Relaxed structures: InGa2P3

Hydrostatic pressure was applied to InGa2P3. The atoms and the lattice relaxed at each pressure.

InGa2P3 (R3), relaxed in PBE (VASP):
{"group": "R3", "cell": {"a": 6.908, "c": 19.717}, "sites": [["Ga", "3a", 0, 0, 0.1669], ["Ga", "9b", 0.0049, 0.3341, 0], ["In", "3a", 0, 0, 0.5022], ["In", "3a", 0, 0, 0.8306], ["P", "3a", 0, 0, 0.0429], ["P", "3a", 0, 0, 0.3725], ["P", "3a", 0, 0, 0.7008], ["P", "9b", 0.019, 0.3484, 0.8787]]}

InGa2P3 (R3), at 1.5 GPa, relaxed in PBE (VASP):
{"group": "R3", "cell": {"a": 6.859, "c": 19.588}, "sites": [["Ga", "3a", 0, 0, 0.1667], ["Ga", "9b", 0.005, 0.334, 0], ["In", "3a", 0, 0, 0.5023], ["In", "3a", 0, 0, 0.8303], ["P", "3a", 0, 0, 0.0429], ["P", "3a", 0, 0, 0.3726], ["P", "3a", 0, 0, 0.7006], ["P", "9b", 0.0193, 0.3484, 0.8788]]}

InGa2P3 (R3), at 3 GPa, relaxed in PBE (VASP):
{"group": "R3", "cell": {"a": 6.814, "c": 19.472}, "sites": [["Ga", "3a", 0, 0, 0.8335], ["Ga", "9b", 0.0005, 0.3385, 0.3332], ["In", "3a", 0, 0, 0.17], ["In", "3a", 0, 0, 0.4975], ["P", "3a", 0, 0, 0.2997], ["P", "3a", 0, 0, 0.6272], ["P", "3a", 0, 0, 0.957], ["P", "9b", 0.0045, 0.3182, 0.7878]]}

InGa2P3 (R3), at 4.5 GPa, relaxed in PBE (VASP):
{"group": "R3", "cell": {"a": 6.772, "c": 19.366}, "sites": [["Ga", "3a", 0, 0, 0.1663], ["Ga", "9b", 0.0053, 0.3337, 0.0002], ["In", "3a", 0, 0, 0.5026], ["In", "3a", 0, 0, 0.8296], ["P", "3a", 0, 0, 0.043], ["P", "3a", 0, 0, 0.3729], ["P", "3a", 0, 0, 0.7001], ["P", "9b", 0.02, 0.3484, 0.879]]}
